Crystal record: BaSrUNiO6 (F-43m)

BaSrUNiO6 was derived from Ba2UPbO6 (Fm-3m) by replacing Pb by Ni, then replacing 50% of the Ba by Sr in an ordered pattern.

Method
Structure relaxed by PBEsol in our DFT code. Relaxed separately: the hybrid HSE06 (our DFT code).

Computing times, on virtual CPUs of a shared AMD EPYC server
Method | k-points | One run
PBEsol (our DFT code) | 6×6×6 | 27 s on 1 CPU
r2SCAN (our DFT code) | 6×6×6 | 67 s on 1 CPU
TM (VASP) | 6×6×6 | not given
HISS (our DFT code) | 3×3×3 | 3.4 min on 1 CPU
HSE06 (our DFT code) | 3×3×3 | 2.6 min on 1 CPU
One run is the wall time to compute the 10-atom cell from scratch, at fixed geometry with those k-points, plus any analysis of its bands, orbitals and charges, which differs between methods. Semilocal runs correct the energies, forces and stresses of HISS (our DFT code) and HSE06 (our DFT code) for a coarse k-mesh, and a single run's time leaves them out.

A machine-learned potential finds that this structure, once disturbed, distorts and gains at least 10 meV per atom. In compounds of U, Np and Pu the orbital moment opposes the spin and is usually the larger, so a spin moment doesn't compare with a measured moment. Spin-orbit coupling is strong in a 5f shell, and a method leaves it out unless its name or settings say otherwise. Spin-orbit coupling splits 5f bands by about 1 eV, so the gaps, masses and densities of states of a method without it are rough. PBEsol: Without a Hubbard U, the 5f levels lie too near the Fermi level, and PBEsol's volumes for magnetic 5f compounds are typically 4 to 5% below the measured ones. HSE06: A partly filled 5f shell can settle in one of several states, which need not be the lowest, nor the same in every cell. The HSE06 k-mesh is coarse, which can put its gap about 0.05 eV off. Bulk BaSrUNiO6 was computed with parallel spins. At its relaxed geometry under PBEsol, the lower of two antiparallel starts ends within 15 meV per magnetic atom, so the true order is left open.

Structure
data_BaSrUNiO6
_symmetry_space_group_name_H-M 'F-43m'
_symmetry_Int_Tables_number 216
_cell_length_a 8.181
_cell_length_b 8.181
_cell_length_c 8.181
_cell_angle_alpha 90
_cell_angle_beta 90
_cell_angle_gamma 90
loop_
_atom_site_label
_atom_site_fract_x
_atom_site_fract_y
_atom_site_fract_z
O1 0 0 0.253
Sr1 0.25 0.25 0.25
Ba1 0.25 0.25 0.75
Ni1 0 0 0.5
U1 0 0 0

Properties
Property | PBEsol | HSE06
Band gap (eV) | 0.78 | 3.28
Formation energy (eV/atom) | −2.654 | −2.880
Spin moment per atom (μB) | 0.20 | 0.20
Volume per atom (Å³) | 13.69 | 14.06

In PBEsol the valence edge is mainly Ni d, O p and U f; the conduction edge is mainly U f. The hybrid HISS in our DFT code disagrees on the band gap, giving 4.26 eV.

Stability
At 0 K, PBEsol finds it unstable, with imaginary vibration at the zone centre (down to 110i cm⁻¹).